Tetragonal PrAlSn from first principles

The starting structure is that of PrAlGe (I4_1md), with Ge replaced by Sn.

The geometry is from PBE (VASP, 500 eV cutoff) under symmetry constraints. Single-point runs followed with rSCAN (VASP). Values from the machine-learned potential SevenNet-0 follow a separate relaxation.

Computing times, on virtual CPUs of a shared server
Method | k-points | One run
PBE (VASP) | 8×8×8 | 2.8 min on 6 CPUs
rSCAN (VASP) | 8×8×8 | 27 min on 6 CPUs
SevenNet-0 | n/a | under 1 s on 1 CPU
One run is the wall time to compute the 6-atom cell from scratch, at fixed geometry with those k-points, plus any analysis of its bands, orbitals and charges, which differs between methods.

A machine-learned potential finds that this structure, once disturbed, distorts and gains at least 5 meV per atom. The density of states is a broadened average over interpolated bands, and can be 20% or more from the value at the Fermi level itself. PBE: Without U the 4f levels lie too near the Fermi level. rSCAN: Without U the 4f levels lie too near the Fermi level. The spins were started parallel, and another order may lie lower.

The crystal is tetragonal (I41md). Its primitive cell in POSCAR format:
PrAlSn
1.0
-4.4603 0 0
0 -4.4603 0
2.2301 2.2301 7.9961
Al Sn Pr
2 2 2
Direct
0.5843 0.5843 0.1685
0.3343 0.8343 0.6685
0.4982 0.9982 0.9963
0.7482 0.7482 0.4963
0.1661 0.1661 0.3322
0.9161 0.4161 0.8322

Formation energy (eV/atom): PBE gives −0.541, SevenNet-0 gives −0.546
Spin moment per atom (μB): PBE gives 0.82, rSCAN gives 0.82
Volume per atom (Å³): PBE gives 26.51, SevenNet-0 gives 26.27
Density of states at E_F (states/eV per atom): PBE gives 2.19, rSCAN gives 1.09

It has no band gap in PBE, and the states at the Fermi level are mainly Pr f.

At 0 K, SevenNet-0 finds it unstable, with imaginary vibration at the zone centre (down to 29i cm⁻¹).